Crystal record: Zr3Ti5N4 (Imm2)

Zr3Ti5N4 was derived from Hf2N (Pnnm) by replacing Hf by Zr, then replacing 62.5% of the Zr by Ti in an ordered pattern.

The DFT code relaxed the cell in r2SCAN, with the DFT code's soft PAW datasets, plane waves to 500 eV, Gaussian smearing of 0.1 eV. A copy was also relaxed with the hybrid HSE06, PBEsol and the machine-learned potential PET-OMat-S.

Computing times, on virtual CPUs of a shared AMD EPYC server
Method | k-points | One run
r2SCAN | 7×7×7 | 2.1 min on 1 CPU
PBEsol | 7×7×7 | 76 s on 1 CPU
r2SCAN+SOC | 7×7×7 | 2.7 min on 2 CPUs
HSE06 | 7×7×7 | 92 s on 8 CPUs
PET-OMat-S | n/a | under 1 s on 1 CPU
PBEsol+DMFT (w2dynamics) | 6×6×6 | not given
One run is the wall time to compute the 12-atom cell from scratch, at fixed geometry with those k-points, plus any analysis of its bands, orbitals and charges, which differs between methods. DMFT's k-points and times are for primitive cells, which can have fewer atoms, and one run covers its bands and all the iterations of its loop.

HSE06 tends to make a metal's bands too wide and its moments too large, so a GGA is often nearer to measurement. The density of states is a broadened average over interpolated bands, and can be 20% or more from the value at the Fermi level itself.

The crystal is orthorhombic, Imm2 (No. 44), with a = 6.266 Å, b = 7.005 Å, c = 7.506 Å. Its sites are N 4c (0.259, 0, 0.242), 2a (0, 0, 0.749), 2b (0, 1/2, 0.262); Ti 8e (0.246, 0.301, 0.250), 2b (1/2, 0, 0.048); Zr 2a (0, 0, 0.042), 2a (0, 0, 0.456), 2b (1/2, 0, 0.459).

Formation energy (eV/atom): r2SCAN gives −1.393, HSE06 gives −1.347, PBEsol gives −1.395, PET-OMat-S gives −1.305
Volume per atom (Å³): r2SCAN gives 13.73, HSE06 gives 13.52, PBEsol gives 13.42, PET-OMat-S gives 13.86
Bulk modulus (GPa): HSE06 gives 207, PBEsol gives 203, PET-OMat-S gives 183
Density of states within 0.4 eV of E_F (states/eV per atom): r2SCAN gives 0.49, HSE06 gives 0.35, PBEsol gives 0.54
Shear modulus (GPa): HSE06 gives 115, PBEsol gives 113, PET-OMat-S gives 71
Debye temperature from elasticity (K): HSE06 gives 618, PBEsol gives 612, PET-OMat-S gives 492

It has no band gap in r2SCAN, and the states at the Fermi level are mainly Ti d and Zr d. It has none in HSE06 either. Dynamical mean-field theory (PBEsol+DMFT in w2dynamics; U = 4.6 eV and J = 0.57 eV on Ti d; a static U of 6 eV on N p) describes the paramagnet at 600 K. Such results depend on U and J, and some true Mott insulators stay metals. The paramagnet is a Fermi liquid. It has a mass enhancement of 1.1 and no large unscreened d moment.

At 0 K, r2SCAN finds no imaginary vibration at the zone centre. Its r2SCAN energy of mixing from Zr2N and Ti2N in the P42/mnm structure is +47 meV/atom.